Crystal record: PbSc2B2O7 (R32)

This crystal was built from BaAl2B2O7 (R32) by replacing Al by Sc, then replacing Ba by Pb.

r2SCAN: meta-GGA DFT (VASP), gave the structure
HSE06: hybrid DFT (VASP), at the r2SCAN geometry
PBE: plane-wave DFT (Quantum ESPRESSO), relaxed for itself
MACE-MPA-0: machine-learned potential, relaxed for itself

Computing times, on virtual CPUs of a shared server
Method | k-points | One run
r2SCAN (VASP) | 5×5×5 | not given
r2SCAN (GPAW) | 5×5×5 | 77 min on 8 CPUs
PBE (Quantum ESPRESSO) | 5×5×5 | not given
r2SCAN+rVV10 (VASP) | 5×5×5 | not given
HSE06 (VASP) | 3×3×3 | not given
MACE-MPA-0 | n/a | under 1 s on 1 CPU
One run is the wall time to compute the 12-atom cell from scratch, at fixed geometry with those k-points, plus any analysis of its bands, orbitals and charges, which differs between methods.

The HSE06 k-mesh misses a band edge, which was reached by a step of 0.16 eV along the r2SCAN bands. Spin-orbit coupling is left out of the properties listed below, though the crystal holds Pb.

data_PbSc2B2O7
_symmetry_space_group_name_H-M 'R32'
_symmetry_Int_Tables_number 155
_cell_length_a 5.173
_cell_length_b 5.173
_cell_length_c 26.15
_cell_angle_alpha 90
_cell_angle_beta 90
_cell_angle_gamma 120
loop_
_atom_site_label
_atom_site_fract_x
_atom_site_fract_y
_atom_site_fract_z
B1 0 0 0.2714
O1 0.6368 0.0534 0.0614
O2 0 0 0.5
Sc1 0 0 0.4276
Pb1 0 0 0

Sc has 4 O at 1.89 to 2.02 Å; B has 3 O at 1.38 Å; Pb has 6 O at 2.59 Å.

Property | Method and value
Band gap (eV) | r2SCAN gives 4.60, HSE06 gives 5.56, PBE gives 4.09
Formation energy (eV/atom) | r2SCAN gives −2.808, PBE gives −2.609, MACE-MPA-0 gives −2.773
Volume per atom (Å³) | r2SCAN gives 16.83, PBE gives 17.07, MACE-MPA-0 gives 17.19
Bulk modulus (GPa) | MACE-MPA-0 gives 71

In r2SCAN the gap is indirect; the valence edge is mainly O p; the conduction edge is mainly Pb p and Sc d.

At 0 K, MACE-MPA-0 finds a vibration that is very soft or unstable.